Relaxed structures: Ta2VN3

In Ta2VN3, every V atom was replaced by Al or Nb. Each began in the structure of Ta2VN3, and the atoms and the lattice relaxed within its symmetry.

Ta2AlN3 (P-6), relaxed in PBEsol (VASP):
{"group": "P-6", "cell": {"a": 5.128, "c": 2.828}, "sites": [["Al", "1f", "2/3", "1/3", 0.5], ["N", "3j", 0.3995, 0.0058, 0], ["Ta", "1a", 0, 0, 0], ["Ta", "1d", "1/3", "2/3", 0.5]]}

Ta2NbN3 (P-6), held on the lattice of Ta2VN3, relaxed in PBEsol (VASP):
{"group": "P-6", "cell": {"a": 5.084, "c": 2.819}, "sites": [["N", "3j", 0.0015, 0.3951, 0], ["Nb", "1f", "2/3", "1/3", 0.5], ["Ta", "1a", 0, 0, 0], ["Ta", "1d", "1/3", "2/3", 0.5]]}
